Relaxed structures: HfSSe

In a sheet of HfSSe, every Hf atom was replaced by Ti or Zr. Each began in the structure of HfSSe, and the atoms and the in-plane lattice relaxed within its symmetry.

A sheet of HfSSe, relaxed in PBEsol (VASP):
6
Lattice="6.3114 0 0 0 3.649 0 0 0 16.1951" pbc="T T F"
Se 0.516 2.737 6.495
S 3.695 0.912 6.685
Hf 1.605 0.912 8.106
Hf 4.706 2.737 8.089
S 2.617 2.737 9.51
Se 5.796 0.912 9.7

A sheet of TiSSe, held on the lattice of HfSSe, relaxed in PBEsol (VASP):
6
Lattice="6.3082 0 0 0 3.6532 0 0 0 16.1951" pbc="T T F"
Se 0.519 2.74 6.626
S 3.695 0.913 6.81
Ti 4.702 2.74 8.027
Ti 1.606 0.913 8.168
S 2.614 2.74 9.386
Se 5.789 0.913 9.569
